Trigonal Ta2Al3Ti2 from first principles

Ta2Al3Ti2 was derived from Ta2W3Mo2 (R-3m) by replacing Mo by Ti, then replacing W by Al.

How was it computed?
r2SCAN: meta-GGA DFT (our DFT code), gave the structure
HSE06: hybrid DFT (our DFT code), relaxed for itself
PET-OMat-S: machine-learned potential, relaxed for itself
HISS: hybrid DFT (our DFT code), relaxed for itself

Computing times, on virtual CPUs of a shared AMD EPYC server
Method | k-points | One run
r2SCAN (our DFT code) | 11×11×11 | 71 s on 1 CPU
r2SCAN (VASP) | 11×11×11 | not given
OFR2 (VASP) | 11×11×11 | not given
r2SCAN+SOC (our DFT code) | 11×11×11 | 1.8 min on 2 CPUs
HSE06 (our DFT code) | 9×9×9 | 41 s on 8 CPUs
HISS (our DFT code) | 9×9×9 | 54 s on 8 CPUs
PET-OMat-S | n/a | under 1 s on 1 CPU
PBEsol+DMFT (w2dynamics) | 10×10×10 | not given
One run is the wall time to compute the 7-atom cell from scratch, at fixed geometry with those k-points, plus any analysis of its bands, orbitals and charges, which differs between methods. DMFT's k-points and times are for primitive cells, which can have fewer atoms, and one run covers its bands and all the iterations of its loop.

A machine-learned potential finds that this structure, once disturbed, distorts and gains at least 158 meV per atom. HSE06 tends to make a metal's bands too wide and its moments too large, so a GGA is often nearer to measurement. HISS tends to make a metal's bands too wide and its moments too large, so a GGA is often nearer to measurement. HISS is a doubly range-separated hybrid on PBE, with exact exchange only at middle range. The density of states is a broadened average over interpolated bands, and can be 20% or more from the value at the Fermi level itself.

Where are the atoms?
Trigonal, R-3m (No. 166, hexagonal axes), with a = 4.570 Å, c = 19.048 Å
Ti 6c (0, 0, 0.2919)
Ta 6c (0, 0, 0.4303)
Al 3a (0, 0, 0), 6c (0, 0, 0.1462)

What is known of its stability?
At 0 K, HSE06 finds no imaginary vibration at the zone centre, though HISS finds almost no stiffness against one strain.

What does the calculation predict?
Property | Method and value
Formation energy (eV/atom) | r2SCAN gives −0.108, HSE06 gives −0.078, PET-OMat-S gives −0.092
Volume per atom (Å³) | r2SCAN gives 16.41, HSE06 gives 16.42, PET-OMat-S gives 16.71, HISS gives 16.35
Bulk modulus (GPa) | HSE06 gives 138
Density of states at E_F (states/eV per atom) | r2SCAN gives 0.84, HSE06 gives 0.61, HISS gives 0.63
Shear modulus (GPa) | HSE06 gives 31
Debye temperature from elasticity (K) | HSE06 gives 264
Highest phonon at Γ (cm⁻¹) | HSE06 gives 326, PET-OMat-S gives 313, HISS gives 331

It has no band gap in r2SCAN, and the states at the Fermi level are mainly Ti d and Ta d. It has none in HSE06 or HISS either. The force field EAM disagrees on the volume per atom, giving 18.19 Å³. RPA@r2SCAN in the program VASP has no result, as it didn't converge within the allowed steps. Dynamical mean-field theory (PBEsol+DMFT in w2dynamics; U = 3.7 eV and J = 0.57 eV on Ti d) describes the paramagnet at 600 K. Such results depend on U and J. The paramagnet is a Fermi liquid. It has a mass enhancement of 1.1 and no large unscreened d moment.